Computed properties of Mg2GaSbN4 (Pmn21)

The starting structure is a calculated one from the Alexandria database (agm004852884).

The geometry is from HSE06 (VASP, 520 eV cutoff) under symmetry constraints. Single-point runs followed with GLLB-SC (GPAW). Values from r2SCAN (VASP) and the machine-learned potential PET-MAD-S 1.6 follow a separate relaxation.

Computing times, on virtual CPUs of a shared Intel Xeon server
Method | k-points | One run
HSE06 (VASP) | 3×3×3 | not given
r2SCAN (VASP) | 4×4×5 | not given
GLLB-SC (GPAW) | 4×4×5 | 3.9 min on 4 CPUs
M08-SO (VASP) | 2×3×3 | not given
PET-MAD-S 1.6 | n/a | under 1 s on 1 CPU
One run is the wall time to compute the 16-atom cell from scratch, at fixed geometry with those k-points, plus any analysis of its bands, orbitals and charges, which differs between methods. Semilocal runs correct the energies, forces and stresses of HSE06 (VASP) for a coarse k-mesh, and a single run's time leaves them out.

Spin-orbit coupling is left out of the properties listed below, though the crystal holds Sb. The HSE06 k-mesh is coarse, which can put its gap about 0.05 eV off.

Property | Method and value
Band gap (eV) | HSE06 gives 2.69, r2SCAN gives 1.84, GLLB-SC gives 3.01
Formation energy (eV/atom) | HSE06 gives −0.483, r2SCAN gives −0.609, PET-MAD-S 1.6 gives −0.579
Volume per atom (Å³) | HSE06 gives 12.79, r2SCAN gives 12.85, PET-MAD-S 1.6 gives 12.94
Bulk modulus (GPa) | PET-MAD-S 1.6 gives 136
Harmonic-mean electron mass (m_e) | r2SCAN gives 0.194

In HSE06 the gap is direct; the valence edge is mainly N p. M08-SO typically makes a semiconductor's gap 1.7 eV too wide. The hybrid M08-SO in the program VASP disagrees on the band gap, giving 4.99 eV.

At 0 K, PET-MAD-S 1.6 finds no imaginary vibration in a supercell of 32 atoms.

The crystal is orthorhombic, Pmn21 (No. 31), with a = 6.545 Å, b = 5.866 Å, c = 5.330 Å. Its sites are N 2a (0, 0.656, 0.870), 2a (0, 0.350, 0.378), 4b (0.251, 0.176, 0.893); Mg 4b (0.250, 0.166, 0.499); Ga 2a (0, 0.662, 0.504); Sb 2a (0, 0.342, 0.005). Mg has 4 N at 2.06 to 2.10 Å; Ga has 4 N at 1.95 to 1.97 Å; Sb has 4 N at 1.98 to 2.00 Å.